Relaxed structures: SrIrCoB2

In SrIrCoB2, every Co atom was replaced by Fe, Ni or Rh. Each began in the structure of SrIrCoB2, and the atoms and the lattice relaxed within its symmetry.

SrIrCoB2 (I-4m2), relaxed in vdW-DF3-opt2 (Quantum ESPRESSO):
{"group": "I-4m2", "cell": {"a": 3.762, "c": 10.493}, "sites": [["B", "4e", 0, 0, 0.3282], ["Co", "2c", 0, 0.5, 0.25], ["Ir", "2d", 0, 0.5, 0.75], ["Sr", "2a", 0, 0, 0]]}

SrIrCoB2 (I-4m2), relaxed in HSE06 (our DFT code):
{"group": "I-4m2", "cell": {"a": 3.783, "c": 10.568}, "sites": [["B", "4e", 0, 0, 0.32], ["Co", "2c", 0, 0.5, 0.25], ["Ir", "2d", 0, 0.5, 0.75], ["Sr", "2a", 0, 0, 0]]}

SrIrCoB2 (I-4m2), relaxed in HSE12s (our DFT code):
{"group": "I-4m2", "cell": {"a": 3.797, "c": 10.514}, "sites": [["B", "4e", 0, 0, 0.3168], ["Co", "2c", 0, 0.5, 0.25], ["Ir", "2d", 0, 0.5, 0.75], ["Sr", "2a", 0, 0, 0]]}

SrIrFeB2 (I-4m2), spin-polarized, relaxed in PBEsol (our DFT code):
{"group": "I-4m2", "cell": {"a": 3.79, "c": 10.467}, "sites": [["B", "4e", 0, 0, 0.322], ["Fe", "2c", 0, 0.5, 0.25], ["Ir", "2d", 0, 0.5, 0.75], ["Sr", "2a", 0, 0, 0]]}

SrIrFeB2 (I-4m2), spin-polarized, relaxed in r2SCAN+rVV10 (our DFT code):
{"group": "I-4m2", "cell": {"a": 3.789, "c": 10.623}, "sites": [["B", "4e", 0, 0, 0.3243], ["Fe", "2c", 0, 0.5, 0.25], ["Ir", "2d", 0, 0.5, 0.75], ["Sr", "2a", 0, 0, 0]]}

SrIrFeB2 (I-4m2), spin-polarized, relaxed in HSE06 (our DFT code) (doubtful):
{"group": "I-4m2", "cell": {"a": 3.816, "c": 10.871}, "sites": [["B", "4e", 0, 0, 0.324], ["Fe", "2c", 0, 0.5, 0.25], ["Ir", "2d", 0, 0.5, 0.75], ["Sr", "2a", 0, 0, 0]]}

SrIrNiB2 (I-4m2), relaxed in PBEsol (our DFT code):
{"group": "I-4m2", "cell": {"a": 3.667, "c": 10.8}, "sites": [["B", "4e", 0, 0, 0.3383], ["Ir", "2d", 0, 0.5, 0.75], ["Ni", "2c", 0, 0.5, 0.25], ["Sr", "2a", 0, 0, 0]]}

SrIrNiB2 (I-4m2), relaxed in r2SCAN+rVV10 (our DFT code):
{"group": "I-4m2", "cell": {"a": 3.676, "c": 10.898}, "sites": [["B", "4e", 0, 0, 0.337], ["Ir", "2d", 0, 0.5, 0.75], ["Ni", "2c", 0, 0.5, 0.25], ["Sr", "2a", 0, 0, 0]]}

SrIrNiB2 (I-4m2), relaxed in HSE06 (our DFT code):
{"group": "I-4m2", "cell": {"a": 3.677, "c": 10.978}, "sites": [["B", "4e", 0, 0, 0.3347], ["Ir", "2d", 0, 0.5, 0.75], ["Ni", "2c", 0, 0.5, 0.25], ["Sr", "2a", 0, 0, 0]]}

SrIrRhB2 (I-4m2), relaxed in PBEsol (our DFT code):
{"group": "I-4m2", "cell": {"a": 3.882, "c": 10.461}, "sites": [["B", "4e", 0, 0, 0.3275], ["Ir", "2d", 0, 0.5, 0.75], ["Rh", "2c", 0, 0.5, 0.25], ["Sr", "2a", 0, 0, 0]]}

SrIrRhB2 (I-4m2), relaxed in vdW-DF3-opt2 (Quantum ESPRESSO):
{"group": "I-4m2", "cell": {"a": 3.905, "c": 10.447}, "sites": [["B", "4e", 0, 0, 0.3282], ["Ir", "2d", 0, 0.5, 0.75], ["Rh", "2c", 0, 0.5, 0.25], ["Sr", "2a", 0, 0, 0]]}

SrIrRhB2 (I-4m2), relaxed in r2SCAN+rVV10 (our DFT code):
{"group": "I-4m2", "cell": {"a": 3.895, "c": 10.514}, "sites": [["B", "4e", 0, 0, 0.3264], ["Ir", "2d", 0, 0.5, 0.75], ["Rh", "2c", 0, 0.5, 0.25], ["Sr", "2a", 0, 0, 0]]}

SrIrRhB2 (I-4m2), relaxed in HSE06 (our DFT code):
{"group": "I-4m2", "cell": {"a": 3.9, "c": 10.599}, "sites": [["B", "4e", 0, 0, 0.3225], ["Ir", "2d", 0, 0.5, 0.75], ["Rh", "2c", 0, 0.5, 0.25], ["Sr", "2a", 0, 0, 0]]}

SrIrRhB2 (I-4m2), relaxed in HSE12s (our DFT code):
{"group": "I-4m2", "cell": {"a": 3.897, "c": 10.583}, "sites": [["B", "4e", 0, 0, 0.3213], ["Ir", "2d", 0, 0.5, 0.75], ["Rh", "2c", 0, 0.5, 0.25], ["Sr", "2a", 0, 0, 0]]}
